Relaxed structures: Pt3Ga

In Pt3Ga, a fraction x of the Pt atoms was replaced by Pd. Every composition used one cell of 8 atoms with 6 of these sites, and the atoms and the lattice relaxed.

Pd3Ga (Pm-3m), relaxed in PBE (VASP):
{"group": "Pm-3m", "cell": {"a": 3.923}, "sites": [["Ga", "1b", 0.5, 0.5, 0.5], ["Pd", "3d", 0, 0, 0.5]]}
